Relaxed structures: YInAlN3

In YInAlN3, every Al atom was replaced by B or Ga. Each began in the structure of YInAlN3, and the atoms and the lattice relaxed within its symmetry.

YInGaN3 (Imm2), unstable to distortion according to a learned potential, relaxed in PBE (VASP):
{"group": "Imm2", "cell": {"a": 3.268, "b": 4.797, "c": 9.676}, "sites": [["Ga", "2a", 0, 0, 0.9986], ["In", "2a", 0, 0, 0.3357], ["N", "2b", 0, 0.5, 0.3505], ["N", "2b", 0, 0.5, 0.6535], ["N", "2b", 0, 0.5, 0.996], ["Y", "2a", 0, 0, 0.6658]]}

YInGaN3 (Imm2), held on the lattice of YInAlN3, relaxed in PBE (VASP):
{"group": "Imm2", "cell": {"a": 3.213, "b": 4.725, "c": 9.648}, "sites": [["Ga", "2a", 0, 0, 0.9987], ["In", "2a", 0, 0, 0.3353], ["N", "2b", 0, 0.5, 0.3512], ["N", "2b", 0, 0.5, 0.6531], ["N", "2b", 0, 0.5, 0.9958], ["Y", "2a", 0, 0, 0.666]]}
